Relaxed structures: Mg2HfPt3

Films of Mg2HfPt3 with (10-10) faces were cut to different thicknesses. Each has the bulk's composition, and bare surfaces. Indices refer to the conventional cell of the ordered crystal (P-3m1). On the cubic axes of the simpler crystal in which Mg and Hf aren't told apart, (10-10) is of the type {211}. The in-plane lattice was held at the bulk's, and all atoms relaxed.

Mg2HfPt3 (P-3m1), relaxed in r2SCAN+D3(BJ)-ATM:
{"group": "P-3m1", "cell": {"a": 4.545, "c": 11.059}, "sites": [["Hf", "2d", "1/3", "2/3", 0.3306], ["Mg", "1a", 0, 0, 0], ["Mg", "1b", 0, 0, 0.5], ["Mg", "2d", "1/3", "2/3", 0.8418], ["Pt", "2c", 0, 0, 0.2503], ["Pt", "2d", "1/3", "2/3", 0.0871], ["Pt", "2d", "1/3", "2/3", 0.5876]]}

The (10-10) surface of Mg2HfPt3 (P-3m1), 3.9 Å film, relaxed in r2SCAN:
12
Lattice="4.5583 0 0 0 11.0924 0 0 0 15.6205" pbc="T T F"
Mg 0 9.218 6.326
Hf 0 3.707 6.619
Pt 0 6.507 6.645
Pt 0 1.069 6.883
Pt 2.279 2.777 7.598
Mg 2.279 0 7.81
Mg 2.279 5.546 7.81
Pt 2.279 8.316 8.022
Pt 0 10.023 8.738
Pt 0 4.585 8.975
Hf 0 7.386 9.001
Mg 0 1.874 9.294

The (10-10) surface of Mg2HfPt3 (P-3m1), 3.9 Å film, relaxed in PBEsol:
12
Lattice="4.5397 0 0 0 11.0488 0 0 0 15.6205" pbc="T T F"
Mg 0 9.183 6.311
Hf 0 3.692 6.607
Pt 0 6.491 6.668
Pt 0 1.074 6.895
Pt 2.27 2.766 7.605
Mg 2.27 0 7.81
Mg 2.27 5.524 7.81
Pt 2.27 8.283 8.016
Pt 0 9.975 8.726
Pt 0 4.558 8.953
Hf 0 7.357 9.014
Mg 0 1.865 9.31

The (10-10) surface of Mg2HfPt3 (P-3m1), 3.9 Å film, relaxed in r2SCAN+D3(BJ)-ATM:
12
Lattice="4.5452 0 0 0 11.0599 0 0 0 15.6205" pbc="T T F"
Mg 0 9.203 6.331
Hf 0 3.699 6.612
Pt 0 6.496 6.649
Pt 0 1.063 6.874
Pt 2.273 2.767 7.599
Mg 2.273 0 7.81
Mg 2.273 5.53 7.81
Pt 2.273 8.293 8.021
Pt 0 9.997 8.746
Pt 0 4.564 8.972
Hf 0 7.361 9.008
Mg 0 1.857 9.289

The (10-10) surface of Mg2HfPt3 (P-3m1), 7.9 Å film, relaxed in r2SCAN:
24
Lattice="4.5583 0 0 0 11.0924 0 0 0 19.5512" pbc="T T F"
Mg 0 9.382 6.469
Pt 0 6.53 6.597
Hf 0 3.779 6.717
Pt 0 1.113 6.8
Mg 2.279 5.705 7.557
Mg 2.279 0.122 7.718
Pt 2.279 2.92 7.78
Pt 2.279 8.451 7.779
Hf 0 7.435 9.044
Pt 0 10.165 9.085
Pt 0 4.608 9.239
Mg 0 1.782 9.275
Pt 2.279 6.484 10.312
Mg 2.279 9.311 10.276
Pt 2.279 0.928 10.466
Hf 2.279 3.657 10.508
Pt 0 2.641 11.772
Pt 0 8.172 11.771
Mg 0 10.97 11.833
Mg 0 5.387 11.994
Hf 2.279 7.314 12.834
Pt 2.279 9.98 12.751
Pt 2.279 4.562 12.955
Mg 2.279 1.71 13.082

The (10-10) surface of Mg2HfPt3 (P-3m1), 7.9 Å film, relaxed in PBEsol:
24
Lattice="4.5397 0 0 0 11.0488 0 0 0 19.5512" pbc="T T F"
Mg 0 9.317 6.469
Hf 0 3.754 6.706
Pt 0 6.506 6.658
Pt 0 1.105 6.806
Mg 2.27 5.644 7.6
Mg 2.27 0.085 7.723
Pt 2.27 2.858 7.756
Pt 2.27 8.376 7.795
Hf 0 7.419 9.09
Pt 0 10.13 9.083
Pt 0 4.604 9.206
Mg 0 1.784 9.27
Pt 2.27 6.445 10.345
Mg 2.27 9.265 10.281
Pt 2.27 0.919 10.468
Hf 2.27 3.63 10.461
Pt 0 2.673 11.756
Pt 0 8.191 11.796
Mg 0 10.964 11.828
Mg 0 5.404 11.951
Pt 2.27 9.944 12.745
Hf 2.27 7.295 12.845
Pt 2.27 4.542 12.893
Mg 2.27 1.732 13.083

The (10-10) surface of Mg2HfPt3 (P-3m1), 7.9 Å film, relaxed in r2SCAN+D3(BJ)-ATM:
24
Lattice="4.5452 0 0 0 11.0599 0 0 0 19.5512" pbc="T T F"
Mg 0 9.356 6.474
Pt 0 6.512 6.606
Hf 0 3.764 6.71
Pt 0 1.102 6.803
Mg 2.273 5.682 7.572
Mg 2.273 0.116 7.725
Pt 2.273 2.904 7.784
Pt 2.273 8.425 7.784
Hf 0 7.416 9.05
Pt 0 10.139 9.093
Pt 0 4.596 9.231
Mg 0 1.78 9.272
Pt 2.273 6.464 10.32
Mg 2.273 9.28 10.279
Pt 2.273 0.92 10.458
Hf 2.273 3.644 10.502
Pt 0 2.635 11.767
Pt 0 8.156 11.767
Mg 0 10.944 11.826
Mg 0 5.377 11.979
Pt 2.273 9.958 12.748
Hf 2.273 7.296 12.841
Pt 2.273 4.548 12.946
Mg 2.273 1.704 13.077

The (10-10) surface of Mg2HfPt3 (P-3m1), 11.8 Å film, relaxed in r2SCAN:
36
Lattice="4.5583 0 0 0 11.0924 0 0 0 23.4819" pbc="T T F"
Mg 0 9.257 6.508
Pt 0 6.416 6.622
Hf 0 3.672 6.701
Pt 0 1.011 6.789
Mg 2.279 5.614 7.631
Pt 2.279 2.759 7.738
Mg 2.279 11.086 7.75
Pt 2.279 8.365 7.866
Hf 0 7.352 9.061
Pt 0 10.067 9.104
Mg 0 1.698 9.248
Pt 0 4.495 9.198
Hf 2.279 3.613 10.412
Pt 2.279 6.43 10.438
Mg 2.279 9.284 10.404
Pt 2.279 0.908 10.458
Mg 0 0 11.741
Mg 0 5.546 11.741
Pt 0 8.291 11.695
Pt 0 2.801 11.787
Pt 2.279 4.662 13.044
Pt 2.279 10.184 13.024
Mg 2.279 1.808 13.078
Hf 2.279 7.479 13.07
Mg 0 9.394 14.233
Pt 0 6.598 14.284
Pt 0 1.026 14.378
Hf 0 3.74 14.421
Pt 2.279 2.727 15.616
Mg 2.279 0.006 15.732
Pt 2.279 8.334 15.744
Mg 2.279 5.478 15.851
Pt 0 10.082 16.693
Hf 0 7.421 16.781
Pt 0 4.676 16.86
Mg 0 1.836 16.974

The (10-10) surface of Mg2HfPt3 (P-3m1), 11.8 Å film, relaxed in PBEsol:
36
Lattice="4.5397 0 0 0 11.0488 0 0 0 23.4819" pbc="T T F"
Mg 0 9.197 6.511
Hf 0 3.645 6.721
Pt 0 6.389 6.671
Pt 0 1.003 6.807
Mg 2.27 5.56 7.67
Pt 2.27 2.707 7.752
Mg 2.27 11.011 7.76
Pt 2.27 8.296 7.881
Hf 0 7.326 9.091
Pt 0 10.026 9.109
Pt 0 4.488 9.201
Mg 0 1.696 9.257
Hf 2.27 3.592 10.409
Mg 2.27 9.236 10.412
Pt 2.27 0.895 10.46
Pt 2.27 6.397 10.458
Mg 0 0 11.741
Mg 0 5.524 11.741
Pt 0 8.259 11.709
Pt 0 2.79 11.773
Pt 2.27 4.652 13.024
Pt 2.27 10.154 13.022
Mg 2.27 1.813 13.069
Hf 2.27 7.457 13.073
Mg 0 9.353 14.225
Pt 0 6.56 14.281
Pt 0 1.023 14.373
Hf 0 3.723 14.39
Pt 2.27 2.753 15.601
Mg 2.27 0.038 15.722
Pt 2.27 8.341 15.729
Mg 2.27 5.489 15.812
Pt 0 10.046 16.674
Pt 0 4.66 16.811
Hf 0 7.404 16.761
Mg 0 1.852 16.971

The (10-10) surface of Mg2HfPt3 (P-3m1), 11.8 Å film, relaxed in r2SCAN+D3(BJ)-ATM:
36
Lattice="4.5452 0 0 0 11.0599 0 0 0 23.4819" pbc="T T F"
Mg 0 9.233 6.519
Pt 0 6.401 6.633
Hf 0 3.659 6.703
Pt 0 1.001 6.8
Mg 2.273 5.593 7.648
Pt 2.273 2.746 7.751
Mg 2.273 11.05 7.764
Pt 2.273 8.34 7.874
Hf 0 7.332 9.07
Pt 0 10.042 9.118
Pt 0 4.482 9.201
Mg 0 1.696 9.254
Hf 2.273 3.601 10.417
Pt 2.273 6.409 10.443
Mg 2.273 9.254 10.409
Pt 2.273 0.9 10.46
Mg 0 0 11.741
Mg 0 5.53 11.741
Pt 0 8.273 11.697
Pt 0 2.787 11.785
Pt 2.273 4.651 13.039
Pt 2.273 10.16 13.022
Mg 2.273 1.806 13.073
Hf 2.273 7.459 13.065
Mg 0 9.364 14.228
Pt 0 6.578 14.28
Pt 0 1.018 14.364
Hf 0 3.728 14.412
Pt 2.273 2.72 15.608
Mg 2.273 0.01 15.718
Pt 2.273 8.314 15.731
Mg 2.273 5.467 15.834
Pt 0 10.059 16.682
Pt 0 4.659 16.849
Hf 0 7.401 16.778
Mg 0 1.827 16.963
